Relaxed structures: Ir2Zn2B

One point defect at a time was put into Ir2Zn2B: Zn vacancy; Ir vacancy. The perfect cell has 40 atoms. Its lattice was held, and the atoms relaxed.

Ir2Zn2B (P4/mbm), relaxed in r2SCAN+SOC:
{"group": "P4/mbm", "cell": {"a": 5.668, "c": 4.145}, "sites": [["B", "2a", 0, 0, 0], ["Ir", "4g", 0.1646, 0.6646, 0], ["Zn", "4h", 0.1546, 0.3454, 0.5]]}

A neutral Zn vacancy in Ir2Zn2B (P4/mbm), 40-atom cell, relaxed in r2SCAN:
{"group": "Fmm2", "cell": {"a": 8.263, "b": 16.056, "c": 16.056}, "sites": [["B", "16e", 0.2475, 0.1236, 0.374], ["B", "16e", 0.2499, 0.1246, 0.1251], ["Ir", "8b", 0.25, 0.25, 0.1675], ["Ir", "8b", 0.25, 0.25, 0.3323], ["Ir", "8d", 0.2465, 0, 0.9172], ["Ir", "8d", 0.2467, 0, 0.0822], ["Ir", "16e", 0.2459, 0.0813, 0.7499], ["Ir", "16e", 0.249, 0.1672, 0.4997], ["Zn", "4a", 0, 0, 0.1894], ["Zn", "4a", 0, 0, 0.6696], ["Zn", "4a", 0, 0, 0.8264], ["Zn", "8c", 0, 0.0766, 0.4923], ["Zn", "8c", 0, 0.0773, 0.0011], ["Zn", "8c", 0, 0.1687, 0.2557], ["Zn", "8c", 0, 0.1756, 0.7479], ["Zn", "8c", 0, 0.2477, 0.9229], ["Zn", "8c", 0, 0.2495, 0.5772]]}

A neutral Zn vacancy in Ir2Zn2B (P4/mbm), 40-atom cell, relaxed in PBEsol:
{"group": "Fmm2", "cell": {"a": 8.245, "b": 15.989, "c": 15.989}, "sites": [["B", "16e", 0.2473, 0.1237, 0.1259], ["B", "16e", 0.2498, 0.1246, 0.3748], ["Ir", "8b", 0.25, 0.25, 0.1679], ["Ir", "8b", 0.25, 0.25, 0.3323], ["Ir", "8d", 0.2463, 0, 0.418], ["Ir", "8d", 0.2472, 0, 0.5828], ["Ir", "16e", 0.2459, 0.0812, 0.75], ["Ir", "16e", 0.249, 0.1674, 0.0002], ["Zn", "4a", 0, 0, 0.3109], ["Zn", "4a", 0, 0, 0.6734], ["Zn", "4a", 0, 0, 0.8306], ["Zn", "8c", 0, 0.0767, 0.0079], ["Zn", "8c", 0, 0.0774, 0.4991], ["Zn", "8c", 0, 0.1686, 0.2444], ["Zn", "8c", 0, 0.1754, 0.7522], ["Zn", "8c", 0, 0.2476, 0.5771], ["Zn", "8c", 0, 0.2495, 0.9226]]}

A neutral Zn vacancy in Ir2Zn2B (P4/mbm), 40-atom cell, relaxed in r2SCAN+SOC:
{"group": "Fmm2", "cell": {"a": 8.289, "b": 16.032, "c": 16.032}, "sites": [["B", "16e", 0.2475, 0.1236, 0.126], ["B", "16e", 0.25, 0.1247, 0.8749], ["Ir", "8b", 0.25, 0.25, 0.1679], ["Ir", "8b", 0.25, 0.25, 0.3323], ["Ir", "8d", 0.2464, 0, 0.5826], ["Ir", "8d", 0.2466, 0, 0.4179], ["Ir", "16e", 0.2459, 0.0812, 0.7501], ["Ir", "16e", 0.249, 0.1673, 0.0003], ["Zn", "4a", 0, 0, 0.3103], ["Zn", "4a", 0, 0, 0.6735], ["Zn", "4a", 0, 0, 0.8306], ["Zn", "8c", 0, 0.0769, 0.0084], ["Zn", "8c", 0, 0.0775, 0.4989], ["Zn", "8c", 0, 0.1683, 0.2439], ["Zn", "8c", 0, 0.1754, 0.752], ["Zn", "8c", 0, 0.2476, 0.5772], ["Zn", "8c", 0, 0.2494, 0.9225]]}

A neutral Ir vacancy in Ir2Zn2B (P4/mbm), 40-atom cell, relaxed in r2SCAN:
{"group": "Fmm2", "cell": {"a": 8.263, "b": 16.056, "c": 16.056}, "sites": [["B", "8c", 0, 0.123, 0.1251], ["B", "8c", 0, 0.124, 0.8719], ["B", "8c", 0, 0.127, 0.3762], ["B", "8c", 0, 0.1297, 0.6229], ["Ir", "4a", 0, 0, 0.1682], ["Ir", "4a", 0, 0, 0.3384], ["Ir", "4a", 0, 0, 0.8275], ["Ir", "8c", 0, 0.0799, 0.5051], ["Ir", "8c", 0, 0.0816, 0.9984], ["Ir", "8c", 0, 0.1666, 0.7446], ["Ir", "8c", 0, 0.1671, 0.2515], ["Ir", "8c", 0, 0.2456, 0.0812], ["Ir", "8c", 0, 0.2482, 0.9169], ["Zn", "8b", 0.25, 0.25, 0.1719], ["Zn", "8b", 0.25, 0.25, 0.3263], ["Zn", "8d", 0.2336, 0, 0.5866], ["Zn", "8d", 0.2455, 0, 0.9253], ["Zn", "16e", 0.2469, 0.0759, 0.7489], ["Zn", "16e", 0.2487, 0.1725, 0.4986]]}

A neutral Ir vacancy in Ir2Zn2B (P4/mbm), 40-atom cell, relaxed in PBEsol:
{"group": "Fmm2", "cell": {"a": 8.245, "b": 15.989, "c": 15.989}, "sites": [["B", "8c", 0, 0.1235, 0.8749], ["B", "8c", 0, 0.1238, 0.1279], ["B", "8c", 0, 0.1271, 0.6239], ["B", "8c", 0, 0.1284, 0.3768], ["Ir", "4a", 0, 0, 0.1731], ["Ir", "4a", 0, 0, 0.6621], ["Ir", "4a", 0, 0, 0.8321], ["Ir", "8c", 0, 0.0798, 0.4959], ["Ir", "8c", 0, 0.0813, 0.001], ["Ir", "8c", 0, 0.1667, 0.2551], ["Ir", "8c", 0, 0.1675, 0.7487], ["Ir", "8c", 0, 0.2467, 0.9189], ["Ir", "8c", 0, 0.2479, 0.0829], ["Zn", "8b", 0.25, 0.25, 0.1736], ["Zn", "8b", 0.25, 0.25, 0.3282], ["Zn", "8d", 0.2318, 0, 0.4126], ["Zn", "8d", 0.2452, 0, 0.0747], ["Zn", "16e", 0.2473, 0.076, 0.2511], ["Zn", "16e", 0.2489, 0.1723, 0.5014]]}

A neutral Ir vacancy in Ir2Zn2B (P4/mbm), 40-atom cell, relaxed in r2SCAN+SOC:
{"group": "Fmm2", "cell": {"a": 8.289, "b": 16.032, "c": 16.032}, "sites": [["B", "8c", 0, 0.123, 0.8749], ["B", "8c", 0, 0.124, 0.1282], ["B", "8c", 0, 0.127, 0.6238], ["B", "8c", 0, 0.1294, 0.377], ["Ir", "4a", 0, 0, 0.1726], ["Ir", "4a", 0, 0, 0.6617], ["Ir", "4a", 0, 0, 0.8318], ["Ir", "8c", 0, 0.0798, 0.495], ["Ir", "8c", 0, 0.0814, 0.0017], ["Ir", "8c", 0, 0.1668, 0.2554], ["Ir", "8c", 0, 0.1673, 0.7484], ["Ir", "8c", 0, 0.2456, 0.919], ["Ir", "8c", 0, 0.2481, 0.0829], ["Zn", "8b", 0.25, 0.25, 0.1735], ["Zn", "8b", 0.25, 0.25, 0.3283], ["Zn", "8d", 0.2326, 0, 0.4125], ["Zn", "8d", 0.2456, 0, 0.075], ["Zn", "16e", 0.2468, 0.0759, 0.2515], ["Zn", "16e", 0.2487, 0.1722, 0.5012]]}
